Relaxed structures: MoMnNi14

One point defect at a time was put into MoMnNi14: Mn-on-Ni antisite (site 2 of 5); Mn-on-Ni antisite (site 5 of 5). The perfect cell has 32 atoms. Its lattice was held, and the atoms relaxed.

MoMnNi14 (P4/mmm), spin-polarized, relaxed in r2SCAN:
{"group": "P4/mmm", "cell": {"a": 4.991, "c": 7.053}, "sites": [["Mn", "1c", 0.5, 0.5, 0], ["Mo", "1a", 0, 0, 0], ["Ni", "1b", 0, 0, 0.5], ["Ni", "1d", 0.5, 0.5, 0.5], ["Ni", "2e", 0, 0.5, 0.5], ["Ni", "2f", 0, 0.5, 0], ["Ni", "8r", 0.2496, 0.2496, 0.2562]]}

MoMnNi14 (P4/mmm), spin-polarized, relaxed in PBEsol:
{"group": "P4/mmm", "cell": {"a": 4.963, "c": 6.967}, "sites": [["Mn", "1c", 0.5, 0.5, 0], ["Mo", "1a", 0, 0, 0], ["Ni", "1b", 0, 0, 0.5], ["Ni", "1d", 0.5, 0.5, 0.5], ["Ni", "2e", 0, 0.5, 0.5], ["Ni", "2f", 0, 0.5, 0], ["Ni", "8r", 0.251, 0.251, 0.2523]]}

A neutral Mn-on-Ni antisite (site 2 of 5) in MoMnNi14 (P4/mmm), 32-atom cell, spin-polarized, relaxed in r2SCAN:
{"group": "I4/mmm", "cell": {"a": 7.058, "c": 14.106}, "sites": [["Mn", "2b", 0, 0, 0.5], ["Mn", "4e", 0, 0, 0.2513], ["Mo", "4d", 0, 0.5, 0.25], ["Ni", "2a", 0, 0, 0], ["Ni", "4c", 0, 0.5, 0], ["Ni", "8f", 0.25, 0.25, 0.25], ["Ni", "8h", 0.2461, 0.2461, 0], ["Ni", "16n", 0, 0.2506, 0.1221], ["Ni", "16n", 0, 0.2527, 0.3772]]}

A neutral Mn-on-Ni antisite (site 2 of 5) in MoMnNi14 (P4/mmm), 32-atom cell, spin-polarized, relaxed in PBEsol:
{"group": "I4/mmm", "cell": {"a": 7.019, "c": 13.933}, "sites": [["Mn", "2b", 0, 0, 0.5], ["Mn", "4e", 0, 0, 0.2506], ["Mo", "4d", 0, 0.5, 0.25], ["Ni", "2a", 0, 0, 0], ["Ni", "4c", 0, 0.5, 0], ["Ni", "8f", 0.25, 0.25, 0.25], ["Ni", "8h", 0.2484, 0.2484, 0], ["Ni", "16n", 0, 0.2493, 0.1241], ["Ni", "16n", 0, 0.2503, 0.3759]]}

A neutral Mn-on-Ni antisite (site 5 of 5) in MoMnNi14 (P4/mmm), 32-atom cell, spin-polarized, relaxed in r2SCAN:
32
Lattice="-4.9908 4.9908 0 -4.9908 -4.9908 0 4.9908 0 7.053" pbc="T T T"
Ni -1.251 -1.251 1.794
Ni -6.239 -1.248 1.803
Ni -3.741 -1.234 1.796
Ni -6.225 1.25 1.796
Ni -3.744 1.246 1.796
Ni -1.262 1.236 1.818
Ni -3.754 3.729 1.818
Mn -3.739 -3.739 1.883
Ni -2.487 -2.487 3.537
Ni -4.988 0.003 3.524
Ni -2.498 0 3.523
Ni -0.012 -0.012 3.538
Ni -4.991 2.492 3.523
Ni -2.499 2.492 3.529
Ni -0.029 2.512 3.547
Ni -2.479 4.961 3.547
Ni -1.24 -3.734 5.247
Ni -3.734 -1.24 5.247
Ni 1.239 -1.248 5.238
Ni -3.745 1.246 5.243
Ni -1.248 1.239 5.238
Ni 1.248 1.248 5.243
Ni -1.248 -1.248 5.258
Ni -1.244 3.747 5.257
Mn -2.484 -2.484 7.047
Ni 0.021 -2.504 7.043
Ni -2.504 0.021 7.043
Ni 2.484 0.02 7.047
Mn -2.464 2.527 7.017
Ni 0.02 2.484 7.047
Mo -0.033 4.958 7.018
Mo -0.008 -0.008 7.052

A neutral Mn-on-Ni antisite (site 5 of 5) in MoMnNi14 (P4/mmm), 32-atom cell, spin-polarized, relaxed in PBEsol:
32
Lattice="-4.9631 4.9631 0 -4.9631 -4.9631 0 4.9631 0 6.9667" pbc="T T T"
Mn -7.438 -2.475 0.002
Mo -4.971 -0.008 0.004
Ni -6.208 -1.245 1.749
Ni -1.245 -1.245 1.75
Mn -3.723 -3.723 1.846
Ni -3.709 -1.254 1.752
Ni -3.721 1.242 1.755
Ni -1.247 1.24 1.761
Ni -6.217 1.254 1.752
Ni -3.723 3.716 1.761
Ni -2.482 -2.482 3.481
Ni -4.963 0 3.479
Ni -2.485 -0.001 3.48
Ni -0.002 -0.002 3.481
Ni -4.964 2.478 3.48
Ni -2.482 2.482 3.483
Ni -0.014 2.494 3.492
Ni -2.469 4.949 3.492
Ni -1.245 -3.708 5.207
Ni -3.708 -1.245 5.207
Ni -1.245 -1.245 5.214
Ni 1.239 -1.246 5.204
Ni -3.717 1.246 5.206
Ni -1.246 1.239 5.204
Ni 1.245 1.245 5.205
Ni -1.244 3.719 5.22
Mn -2.457 2.506 6.935
Mo -0.018 4.945 6.945
Ni 0.023 -2.493 6.964
Ni -2.493 0.023 6.964
Ni 2.471 0.013 6.964
Ni 0.013 2.471 6.964
